Relaxed structures: Mn2FeGe

In Mn2FeGe, one Mn atom in 16 was replaced by Ti, V or Cd. All runs used one cell of 32 atoms, in which the atoms and the lattice relaxed.

Ti substituting for Mn in Mn2FeGe (P4/mmm), 1 in 16, spin-polarized, relaxed in PBEsol:
{"group": "Immm", "cell": {"a": 7.258, "b": 7.291, "c": 14.228}, "sites": [["Fe", "8m", 0.2472, 0, 0.1264], ["Fe", "8m", 0.2476, 0.5, 0.1259], ["Ge", "8l", 0, 0.2422, 0.3726], ["Ge", "8l", 0, 0.2508, 0.1255], ["Mn", "2a", 0, 0, 0], ["Mn", "2c", 0, 0, 0.5], ["Mn", "2d", 0, 0.5, 0], ["Mn", "4i", 0, 0, 0.2501], ["Mn", "4j", 0, 0.5, 0.2521], ["Mn", "8k", 0.25, 0.25, 0.25], ["Mn", "8n", 0.2477, 0.2525, 0], ["Ti", "2b", 0, 0.5, 0.5]]}

Ti substituting for Mn in Mn2FeGe (P4/mmm), 1 in 16, spin-polarized, relaxed in r2SCAN (doubtful):
{"group": "Immm", "cell": {"a": 7.782, "b": 7.823, "c": 13.602}, "sites": [["Fe", "8m", 0.2489, 0, 0.3748], ["Fe", "8m", 0.2498, 0.5, 0.3745], ["Ge", "8l", 0, 0.2488, 0.3752], ["Ge", "8l", 0, 0.2578, 0.1276], ["Mn", "2b", 0, 0.5, 0.5], ["Mn", "2c", 0, 0, 0.5], ["Mn", "2d", 0, 0.5, 0], ["Mn", "4i", 0, 0, 0.2478], ["Mn", "4j", 0, 0.5, 0.2506], ["Mn", "8k", 0.25, 0.25, 0.25], ["Mn", "8n", 0.2495, 0.2524, 0], ["Ti", "2a", 0, 0, 0]]}

V substituting for Mn in Mn2FeGe (P4/mmm), 1 in 16, spin-polarized, relaxed in PBEsol (doubtful):
{"group": "Immm", "cell": {"a": 7.24, "b": 7.258, "c": 14.242}, "sites": [["Fe", "8m", 0.2489, 0.5, 0.1247], ["Fe", "8m", 0.2498, 0.5, 0.3743], ["Ge", "8l", 0, 0.2452, 0.3729], ["Ge", "8l", 0, 0.2497, 0.1249], ["Mn", "2a", 0, 0, 0], ["Mn", "2c", 0, 0, 0.5], ["Mn", "2d", 0, 0.5, 0], ["Mn", "4i", 0, 0, 0.25], ["Mn", "4j", 0, 0.5, 0.25], ["Mn", "8k", 0.25, 0.25, 0.25], ["Mn", "8n", 0.2485, 0.2513, 0.5], ["V", "2b", 0, 0.5, 0.5]]}

V substituting for Mn in Mn2FeGe (P4/mmm), 1 in 16, spin-polarized, relaxed in r2SCAN (doubtful):
{"group": "Immm", "cell": {"a": 7.783, "b": 7.788, "c": 13.617}, "sites": [["Fe", "8m", 0.2487, 0, 0.1247], ["Fe", "8m", 0.2491, 0, 0.375], ["Ge", "8l", 0, 0.2503, 0.3752], ["Ge", "8l", 0, 0.2536, 0.1262], ["Mn", "2b", 0, 0.5, 0.5], ["Mn", "2c", 0, 0, 0.5], ["Mn", "2d", 0, 0.5, 0], ["Mn", "4i", 0, 0, 0.2488], ["Mn", "4j", 0, 0.5, 0.2497], ["Mn", "8k", 0.25, 0.25, 0.25], ["Mn", "8n", 0.2496, 0.2505, 0], ["V", "2a", 0, 0, 0]]}

Cd substituting for Mn in Mn2FeGe (P4/mmm), 1 in 16, spin-polarized, relaxed in PBEsol:
{"group": "Immm", "cell": {"a": 7.29, "b": 7.327, "c": 14.296}, "sites": [["Cd", "2a", 0, 0, 0], ["Fe", "8m", 0.2457, 0.5, 0.3718], ["Fe", "8m", 0.2486, 0, 0.3727], ["Ge", "8l", 0, 0.2474, 0.3749], ["Ge", "8l", 0, 0.2637, 0.13], ["Mn", "2b", 0, 0.5, 0.5], ["Mn", "2c", 0, 0, 0.5], ["Mn", "2d", 0, 0.5, 0], ["Mn", "4i", 0, 0, 0.2489], ["Mn", "4j", 0, 0.5, 0.2541], ["Mn", "8k", 0.25, 0.25, 0.25], ["Mn", "8n", 0.2457, 0.2431, 0.5]]}

Cd substituting for Mn in Mn2FeGe (P4/mmm), 1 in 16, spin-polarized, relaxed in r2SCAN (doubtful):
{"group": "Immm", "cell": {"a": 7.729, "b": 7.779, "c": 13.912}, "sites": [["Cd", "2a", 0, 0, 0], ["Fe", "8m", 0.2472, 0.5, 0.3714], ["Fe", "8m", 0.2496, 0, 0.3745], ["Ge", "8l", 0, 0.2491, 0.3756], ["Ge", "8l", 0, 0.2657, 0.1306], ["Mn", "2b", 0, 0.5, 0.5], ["Mn", "2c", 0, 0, 0.5], ["Mn", "2d", 0, 0.5, 0], ["Mn", "4i", 0, 0, 0.2503], ["Mn", "4j", 0, 0.5, 0.2547], ["Mn", "8k", 0.25, 0.25, 0.25], ["Mn", "8n", 0.2498, 0.2472, 0.5]]}
